Relaxed structures: TiSiO4

A uniaxial stress strained TiSiO4 along [001]. Positive strain is tensile. Indices refer to the conventional cell of the ordered crystal (C2). The atoms and the rest of the lattice relaxed, so that the only stress is the imposed one.

TiSiO4 (C2), relaxed in r2SCAN (our DFT code):
{"group": "C2", "cell": {"a": 9.14, "b": 5.084, "c": 9.051, "beta": 92.93}, "sites": [["O", "2a", 0, 0.4627, 0], ["O", "2b", 0, 0.3753, 0.5], ["O", "4c", 0.1749, 0.5069, 0.7286], ["O", "4c", 0.1858, 0.9198, 0.9662], ["O", "4c", 0.2392, 0.656, 0.4603], ["Si", "4c", 0.1683, 0.4245, 0.5561], ["Ti", "4c", 0.1672, 0.5738, 0.9241]]}

TiSiO4 (C2), relaxed in r2SCAN+rVV10 (our DFT code):
{"group": "C2", "cell": {"a": 9.096, "b": 4.891, "c": 8.868, "beta": 94.88}, "sites": [["O", "2a", 0, 0.4926, 0], ["O", "2b", 0, 0.3132, 0.5], ["O", "4c", 0.1764, 0.5128, 0.7257], ["O", "4c", 0.183, 0.9673, 0.9543], ["O", "4c", 0.2296, 0.6214, 0.4445], ["Si", "4c", 0.1685, 0.3927, 0.5558], ["Ti", "4c", 0.1658, 0.6029, 0.922]]}

TiSiO4 (C2), relaxed in revPBE (SIESTA):
{"group": "C2", "cell": {"a": 9.208, "b": 5.138, "c": 9.151, "beta": 92.98}, "sites": [["O", "2a", 0, 0.4593, 0], ["O", "2b", 0, 0.3521, 0.5], ["O", "4c", 0.1729, 0.5167, 0.7276], ["O", "4c", 0.1848, 0.918, 0.9702], ["O", "4c", 0.2308, 0.6604, 0.4538], ["Si", "4c", 0.1682, 0.4248, 0.556], ["Ti", "4c", 0.1664, 0.5745, 0.9239]]}

TiSiO4 (C2), +1.5% uniaxial strain along [001], relaxed in r2SCAN (our DFT code):
{"group": "C2", "cell": {"a": 9.105, "b": 5.145, "c": 9.189, "beta": 92.15}, "sites": [["O", "2a", 0, 0.4375, 0], ["O", "2b", 0, 0.3964, 0.5], ["O", "4c", 0.172, 0.5076, 0.729], ["O", "4c", 0.1852, 0.8913, 0.9759], ["O", "4c", 0.2368, 0.6853, 0.4691], ["Si", "4c", 0.1678, 0.4448, 0.5564], ["Ti", "4c", 0.1671, 0.5541, 0.9241]]}

TiSiO4 (C2), +1.5% uniaxial strain along [001], relaxed in PBEsol (our DFT code):
{"group": "C2", "cell": {"a": 9.113, "b": 5.248, "c": 9.289, "beta": 90.71}, "sites": [["O", "2a", 0, 0.3964, 0], ["O", "2b", 0, 0.4374, 0.5], ["O", "4c", 0.1678, 0.5063, 0.7311], ["O", "4c", 0.186, 0.8404, 0.9927], ["O", "4c", 0.2337, 0.7363, 0.4863], ["Si", "4c", 0.1669, 0.4799, 0.5568], ["Ti", "4c", 0.1668, 0.5201, 0.9254]]}

TiSiO4 (C2), +1.5% uniaxial strain along [001], relaxed in r2SCAN+rVV10 (our DFT code):
{"group": "C2", "cell": {"a": 9.062, "b": 4.927, "c": 8.99, "beta": 94.43}, "sites": [["O", "2a", 0, 0.4798, 0], ["O", "2b", 0, 0.3245, 0.5], ["O", "4c", 0.1749, 0.5119, 0.7263], ["O", "4c", 0.1828, 0.952, 0.9588], ["O", "4c", 0.2279, 0.6377, 0.4494], ["Si", "4c", 0.1682, 0.404, 0.5563], ["Ti", "4c", 0.166, 0.5922, 0.9218]]}

TiSiO4 (C2), +1.5% uniaxial strain along [001], relaxed in revPBE (SIESTA):
{"group": "C2", "cell": {"a": 9.183, "b": 5.184, "c": 9.284, "beta": 92.1}, "sites": [["O", "2a", 0, 0.4377, 0], ["O", "2b", 0, 0.3722, 0.5], ["O", "4c", 0.1702, 0.5192, 0.728], ["O", "4c", 0.1846, 0.8929, 0.9796], ["O", "4c", 0.2299, 0.6832, 0.4606], ["Si", "4c", 0.1676, 0.4421, 0.5565], ["Ti", "4c", 0.1663, 0.5576, 0.9235]]}

TiSiO4 (C2), +3% uniaxial strain along [001], relaxed in r2SCAN (our DFT code):
{"group": "C2", "cell": {"a": 9.118, "b": 5.262, "c": 9.326, "beta": 90.11}, "sites": [["O", "2a", 0, 0.3767, 0], ["O", "2b", 0, 0.5013, 0.5], ["O", "4c", 0.1671, 0.5013, 0.7306], ["O", "4c", 0.186, 0.8191, 0.9986], ["O", "4c", 0.2465, 0.2407, 0.5026], ["Si", "4c", 0.1668, 0.4961, 0.557], ["Ti", "4c", 0.1667, 0.5039, 0.9249]]}

TiSiO4 (C2), +3% uniaxial strain along [001], relaxed in PBEsol (our DFT code):
{"group": "C2", "cell": {"a": 9.135, "b": 5.271, "c": 9.427, "beta": 90.21}, "sites": [["O", "2a", 0, 0.3825, 0], ["O", "2b", 0, 0.4994, 0.5], ["O", "4c", 0.1673, 0.4993, 0.7308], ["O", "4c", 0.1892, 0.8151, 0.9981], ["O", "4c", 0.2484, 0.2447, 0.5011], ["Si", "4c", 0.1668, 0.4972, 0.5578], ["Ti", "4c", 0.1667, 0.5027, 0.9237]]}

TiSiO4 (C2), +3% uniaxial strain along [001], relaxed in revPBE (SIESTA):
{"group": "C2", "cell": {"a": 9.199, "b": 5.272, "c": 9.422, "beta": 90.04}, "sites": [["O", "2a", 0, 0.6078, 0], ["O", "2b", 0, 0.4848, 0.5], ["O", "4c", 0.1694, 0.4877, 0.2693], ["O", "4c", 0.1853, 0.161, 0.0042], ["O", "4c", 0.2269, 0.805, 0.4834], ["Si", "4c", 0.1675, 0.5195, 0.4425], ["Ti", "4c", 0.167, 0.4805, 0.0753]]}

TiSiO4 (C2), +4.5% uniaxial strain along [001], relaxed in r2SCAN (our DFT code):
{"group": "C2", "cell": {"a": 8.992, "b": 5.189, "c": 9.462, "beta": 90.2}, "sites": [["O", "2a", 0, 0.3712, 0], ["O", "2b", 0, 0.4489, 0.5], ["O", "4c", 0.1671, 0.4994, 0.7293], ["O", "4c", 0.1841, 0.8192, 0.9985], ["O", "4c", 0.2258, 0.7716, 0.4992], ["Si", "4c", 0.1668, 0.4979, 0.5576], ["Ti", "4c", 0.1667, 0.502, 0.9221]]}

TiSiO4 (C2), +4.5% uniaxial strain along [001], relaxed in PBEsol (our DFT code):
{"group": "C2", "cell": {"a": 8.994, "b": 5.19, "c": 9.564, "beta": 90.25}, "sites": [["O", "2a", 0, 0.3759, 0], ["O", "2b", 0, 0.4462, 0.5], ["O", "4c", 0.1672, 0.4994, 0.7295], ["O", "4c", 0.1867, 0.8159, 0.9987], ["O", "4c", 0.2242, 0.7738, 0.4994], ["Si", "4c", 0.1668, 0.4984, 0.5584], ["Ti", "4c", 0.1666, 0.5015, 0.921]]}

TiSiO4 (C2), +4.5% uniaxial strain along [001], relaxed in revPBE (SIESTA):
{"group": "C2", "cell": {"a": 9.11, "b": 5.258, "c": 9.559, "beta": 90.21}, "sites": [["O", "2a", 0, 0.3729, 0], ["O", "2b", 0, 0.4383, 0.5], ["O", "4c", 0.1672, 0.499, 0.7304], ["O", "4c", 0.1851, 0.818, 0.9985], ["O", "4c", 0.2203, 0.7774, 0.4994], ["Si", "4c", 0.1668, 0.4981, 0.5582], ["Ti", "4c", 0.1666, 0.5018, 0.9228]]}

TiSiO4 (C2), +4.5% uniaxial strain along [001], other dimensions held, relaxed in r2SCAN (our DFT code):
{"group": "C2", "cell": {"a": 9.133, "b": 5.085, "c": 9.462, "beta": 93.04}, "sites": [["O", "2a", 0, 0.4111, 0], ["O", "2b", 0, 0.4156, 0.5], ["O", "4c", 0.1707, 0.4895, 0.7298], ["O", "4c", 0.1864, 0.8601, 0.9794], ["O", "4c", 0.2249, 0.7413, 0.4903], ["Si", "4c", 0.167, 0.4717, 0.5579], ["Ti", "4c", 0.165, 0.5241, 0.9217]]}

TiSiO4 (C2), +4.5% uniaxial strain along [001], other dimensions held, relaxed in PBEsol (our DFT code):
{"group": "C2", "cell": {"a": 9.16, "b": 5.189, "c": 9.563, "beta": 91.98}, "sites": [["O", "2a", 0, 0.3991, 0], ["O", "2b", 0, 0.4528, 0.5], ["O", "4c", 0.1694, 0.4936, 0.7297], ["O", "4c", 0.1909, 0.8293, 0.9899], ["O", "4c", 0.2332, 0.7536, 0.4969], ["Si", "4c", 0.1672, 0.4884, 0.5583], ["Ti", "4c", 0.1652, 0.5091, 0.9211]]}

TiSiO4 (C2), +4.5% uniaxial strain along [001], other dimensions held, relaxed in r2SCAN+rVV10 (our DFT code):
{"group": "C2", "cell": {"a": 9.1, "b": 4.88, "c": 9.258, "beta": 94.99}, "sites": [["O", "2a", 0, 0.4627, 0], ["O", "2b", 0, 0.3356, 0.5], ["O", "4c", 0.1717, 0.5077, 0.7271], ["O", "4c", 0.1834, 0.9317, 0.9633], ["O", "4c", 0.2212, 0.668, 0.4581], ["Si", "4c", 0.167, 0.4215, 0.5575], ["Ti", "4c", 0.1641, 0.572, 0.9203]]}

TiSiO4 (C2), +4.5% uniaxial strain along [001], other dimensions held, relaxed in revPBE (SIESTA):
{"group": "C2", "cell": {"a": 9.217, "b": 5.139, "c": 9.559, "beta": 92.95}, "sites": [["O", "2a", 0, 0.4228, 0], ["O", "2b", 0, 0.3873, 0.5], ["O", "4c", 0.169, 0.5076, 0.7292], ["O", "4c", 0.1866, 0.8711, 0.9823], ["O", "4c", 0.2224, 0.7183, 0.4739], ["Si", "4c", 0.1668, 0.4603, 0.5584], ["Ti", "4c", 0.1644, 0.5377, 0.9213]]}
